Relaxed structures: LaB6

Films of LaB6 with (110) faces were cut to different thicknesses. Each has the bulk's composition, and bare surfaces. The in-plane lattice was held at the bulk's, and all atoms relaxed.

The (110) surface of LaB6 (Pm-3m), 5.9 Å film, relaxed in PBE (VASP):
14
Lattice="4.1543 0 0 0 5.8751 0 0 0 17.7017" pbc="T T F"
B 2.077 0.862 6.521
B 2.077 5.013 6.521
La 0 2.938 7.304
B 0.828 0 7.366
B 3.327 0 7.366
B 2.077 0.845 8.296
B 2.077 5.03 8.296
B 2.077 2.092 9.406
B 2.077 3.783 9.406
B 0.828 2.938 10.336
B 3.327 2.938 10.336
La 0 0 10.397
B 2.077 2.075 11.18
B 2.077 3.8 11.18

The (110) surface of LaB6 (Pm-3m), 8.8 Å film, relaxed in PBE (VASP):
21
Lattice="4.1543 0 0 0 5.8751 0 0 0 20.6392" pbc="T T F"
B 2.077 0.863 6.52
B 2.077 5.012 6.52
B 0.828 0 7.348
B 3.326 0 7.348
La 0 2.938 7.321
B 2.077 0.852 8.295
B 2.077 5.023 8.295
B 2.077 2.061 9.438
B 2.077 3.814 9.438
La 0 0 10.32
B 0.831 2.938 10.32
B 3.323 2.938 10.32
B 2.077 2.061 11.201
B 2.077 3.814 11.201
B 2.077 0.852 12.345
B 2.077 5.023 12.345
B 0.828 0 13.291
B 3.326 0 13.291
La 0 2.938 13.318
B 2.077 0.863 14.119
B 2.077 5.012 14.119

The (110) surface of LaB6 (Pm-3m), 11.8 Å film, relaxed in PBE (VASP):
28
Lattice="4.1543 0 0 0 5.8751 0 0 0 23.5767" pbc="T T F"
B 2.077 0.866 6.522
B 2.077 5.009 6.522
La 0 2.938 7.281
B 0.83 0 7.36
B 3.324 0 7.36
B 2.077 0.854 8.296
B 2.077 5.021 8.296
B 2.077 2.063 9.437
B 2.077 3.812 9.437
La 0 0 10.306
B 0.831 2.938 10.314
B 3.324 2.938 10.314
B 2.077 2.055 11.199
B 2.077 3.82 11.199
B 2.077 0.882 12.378
B 2.077 4.993 12.378
B 0.831 0 13.263
B 3.324 0 13.263
La 0 2.938 13.271
B 2.077 0.875 14.139
B 2.077 5.001 14.139
B 2.077 2.084 15.281
B 2.077 3.792 15.281
B 0.83 2.938 16.217
B 3.324 2.938 16.217
La 0 0 16.296
B 2.077 2.071 17.055
B 2.077 3.804 17.055

The (110) surface of LaB6 (Pm-3m), 14.7 Å film, relaxed in PBE (VASP):
35
Lattice="4.1543 0 0 0 5.8751 0 0 0 26.5142" pbc="T T F"
B 2.077 0.866 6.517
B 2.077 5.009 6.517
La 0 2.938 7.291
B 0.829 0 7.35
B 3.325 0 7.35
B 2.077 0.854 8.292
B 2.077 5.021 8.292
B 2.077 2.064 9.433
B 2.077 3.811 9.433
La 0 0 10.294
B 0.831 2.938 10.314
B 3.323 2.938 10.314
B 2.077 2.055 11.198
B 2.077 3.82 11.198
B 2.077 0.882 12.376
B 2.077 4.993 12.376
B 0.831 0 13.257
B 3.324 0 13.257
La 0 2.938 13.257
B 2.077 0.882 14.138
B 2.077 4.993 14.138
B 2.077 2.055 15.316
B 2.077 3.82 15.316
La 0 0 16.22
B 0.831 2.938 16.2
B 3.323 2.938 16.2
B 2.077 2.064 17.081
B 2.077 3.811 17.081
B 2.077 0.854 18.223
B 2.077 5.021 18.223
B 0.829 0 19.164
B 3.325 0 19.164
La 0 2.938 19.223
B 2.077 0.866 19.997
B 2.077 5.009 19.997
